Relaxed structures: Sc2Ir5B2Si

One point defect at a time was put into Sc2Ir5B2Si: B vacancy; Sc vacancy; Sc-on-Ir antisite (4-fold site). The perfect cell has 40 atoms. Its lattice was held, and the atoms relaxed.

Sc2Ir5B2Si (P4/mbm), relaxed in r2SCAN:
{"group": "P4/mbm", "cell": {"a": 9.19, "c": 3.106}, "sites": [["B", "4g", 0.1239, 0.3761, 0], ["Ir", "2c", 0, 0.5, 0.5], ["Ir", "8j", 0.0703, 0.2124, 0.5], ["Sc", "4g", 0.1754, 0.6754, 0], ["Si", "2a", 0, 0, 0]]}

Sc2Ir5B2Si (P4/mbm), relaxed in PBEsol:
{"group": "P4/mbm", "cell": {"a": 9.147, "c": 3.097}, "sites": [["B", "4g", 0.124, 0.376, 0], ["Ir", "2c", 0, 0.5, 0.5], ["Ir", "8j", 0.0701, 0.2124, 0.5], ["Sc", "4g", 0.1754, 0.6754, 0], ["Si", "2a", 0, 0, 0]]}

A neutral B vacancy in Sc2Ir5B2Si (P4/mbm), 40-atom cell, relaxed in r2SCAN:
{"group": "Amm2", "cell": {"a": 6.212, "b": 12.996, "c": 12.996}, "sites": [["B", "2a", 0, 0, 0.1182], ["B", "2b", 0.5, 0, 0.1196], ["B", "2b", 0.5, 0, 0.8751], ["B", "4d", 0, 0.1242, 0.5005], ["B", "4e", 0.5, 0.1233, 0.5005], ["Ir", "4c", 0.2476, 0, 0.5012], ["Ir", "4c", 0.2547, 0, 0], ["Ir", "8f", 0.2477, 0.1799, 0.6082], ["Ir", "8f", 0.2487, 0.1093, 0.1795], ["Ir", "8f", 0.2497, 0.1779, 0.3912], ["Ir", "8f", 0.2539, 0.111, 0.8209], ["Sc", "2a", 0, 0, 0.3239], ["Sc", "2a", 0, 0, 0.6827], ["Sc", "2b", 0.5, 0, 0.3244], ["Sc", "2b", 0.5, 0, 0.6757], ["Sc", "4d", 0, 0.1721, 0.9963], ["Sc", "4e", 0.5, 0.1758, 0.0004], ["Si", "4d", 0, 0.2464, 0.7518], ["Si", "4e", 0.5, 0.2467, 0.7519]]}

A neutral B vacancy in Sc2Ir5B2Si (P4/mbm), 40-atom cell, relaxed in PBEsol:
{"group": "Amm2", "cell": {"a": 6.193, "b": 12.936, "c": 12.936}, "sites": [["B", "2a", 0, 0, 0.1188], ["B", "2b", 0.5, 0, 0.1193], ["B", "2b", 0.5, 0, 0.8751], ["B", "4d", 0, 0.1242, 0.5004], ["B", "4e", 0.5, 0.1234, 0.5005], ["Ir", "4c", 0.2479, 0, 0.5011], ["Ir", "4c", 0.2531, 0, 0.9997], ["Ir", "8f", 0.2479, 0.1797, 0.6083], ["Ir", "8f", 0.2488, 0.1094, 0.1793], ["Ir", "8f", 0.2497, 0.1779, 0.3911], ["Ir", "8f", 0.2527, 0.1108, 0.8211], ["Sc", "2a", 0, 0, 0.3241], ["Sc", "2a", 0, 0, 0.6822], ["Sc", "2b", 0.5, 0, 0.3243], ["Sc", "2b", 0.5, 0, 0.676], ["Sc", "4d", 0, 0.1724, 0.9968], ["Sc", "4e", 0.5, 0.1755, 0.0002], ["Si", "4d", 0, 0.2466, 0.7517], ["Si", "4e", 0.5, 0.2465, 0.7518]]}

A neutral Sc vacancy in Sc2Ir5B2Si (P4/mbm), 40-atom cell, relaxed in r2SCAN:
{"group": "Amm2", "cell": {"a": 6.212, "b": 12.996, "c": 12.996}, "sites": [["B", "2a", 0, 0, 0.1231], ["B", "2a", 0, 0, 0.8666], ["B", "2b", 0.5, 0, 0.1226], ["B", "2b", 0.5, 0, 0.8741], ["B", "4d", 0, 0.1232, 0.5041], ["B", "4e", 0.5, 0.1228, 0.5013], ["Ir", "4c", 0.2421, 0, 0.503], ["Ir", "4c", 0.2492, 0, 0.9991], ["Ir", "8f", 0.2473, 0.1095, 0.8205], ["Ir", "8f", 0.2482, 0.1782, 0.3913], ["Ir", "8f", 0.2503, 0.1809, 0.6082], ["Ir", "8f", 0.2505, 0.1081, 0.1795], ["Sc", "2a", 0, 0, 0.3258], ["Sc", "2b", 0.5, 0, 0.33], ["Sc", "2b", 0.5, 0, 0.6749], ["Sc", "4d", 0, 0.1749, 0.9996], ["Sc", "4e", 0.5, 0.1757, 0.9974], ["Si", "4d", 0, 0.2489, 0.7496], ["Si", "4e", 0.5, 0.2493, 0.2504]]}

A neutral Sc vacancy in Sc2Ir5B2Si (P4/mbm), 40-atom cell, relaxed in PBEsol:
{"group": "Amm2", "cell": {"a": 6.193, "b": 12.936, "c": 12.936}, "sites": [["B", "2a", 0, 0, 0.1232], ["B", "2a", 0, 0, 0.8675], ["B", "2b", 0.5, 0, 0.1226], ["B", "2b", 0.5, 0, 0.8739], ["B", "4d", 0, 0.1236, 0.5038], ["B", "4e", 0.5, 0.1225, 0.5011], ["Ir", "4c", 0.2417, 0, 0.5032], ["Ir", "4c", 0.2491, 0, 0.999], ["Ir", "8f", 0.2472, 0.1096, 0.8205], ["Ir", "8f", 0.2482, 0.178, 0.3912], ["Ir", "8f", 0.2505, 0.1809, 0.6084], ["Ir", "8f", 0.2506, 0.1082, 0.1794], ["Sc", "2a", 0, 0, 0.3259], ["Sc", "2b", 0.5, 0, 0.33], ["Sc", "2b", 0.5, 0, 0.6749], ["Sc", "4d", 0, 0.1749, 0.9997], ["Sc", "4e", 0.5, 0.1757, 0.9975], ["Si", "4d", 0, 0.249, 0.7495], ["Si", "4e", 0.5, 0.2494, 0.2505]]}

A neutral Sc-on-Ir antisite (4-fold site) in Sc2Ir5B2Si (P4/mbm), 40-atom cell, relaxed in r2SCAN:
{"group": "Cmmm", "cell": {"a": 12.996, "b": 12.996, "c": 6.212}, "sites": [["B", "8n", 0, 0.1232, 0.25], ["B", "8o", 0.1283, 0.5, 0.2625], ["Ir", "2a", 0, 0, 0], ["Ir", "2c", 0, 0.5, 0.5], ["Ir", "2d", 0, 0, 0.5], ["Ir", "8p", 0.108, 0.1782, 0], ["Ir", "8p", 0.1745, 0.3896, 0], ["Ir", "8q", 0.1093, 0.1788, 0.5], ["Ir", "8q", 0.1814, 0.3905, 0.5], ["Sc", "2b", 0, 0.5, 0], ["Sc", "8n", 0, 0.3213, 0.2554], ["Sc", "8o", 0.1754, 0, 0.2477], ["Si", "8m", 0.25, 0.25, 0.2443]]}

A neutral Sc-on-Ir antisite (4-fold site) in Sc2Ir5B2Si (P4/mbm), 40-atom cell, relaxed in PBEsol:
{"group": "Cmmm", "cell": {"a": 12.936, "b": 12.936, "c": 6.193}, "sites": [["B", "8n", 0, 0.1233, 0.25], ["B", "8o", 0.1284, 0.5, 0.2614], ["Ir", "2a", 0, 0, 0], ["Ir", "2c", 0, 0.5, 0.5], ["Ir", "2d", 0, 0, 0.5], ["Ir", "8p", 0.1082, 0.1783, 0], ["Ir", "8p", 0.1745, 0.3897, 0], ["Ir", "8q", 0.1094, 0.1787, 0.5], ["Ir", "8q", 0.1812, 0.3903, 0.5], ["Sc", "2b", 0, 0.5, 0], ["Sc", "8n", 0, 0.3217, 0.2555], ["Sc", "8o", 0.1754, 0, 0.2478], ["Si", "8m", 0.25, 0.25, 0.2448]]}
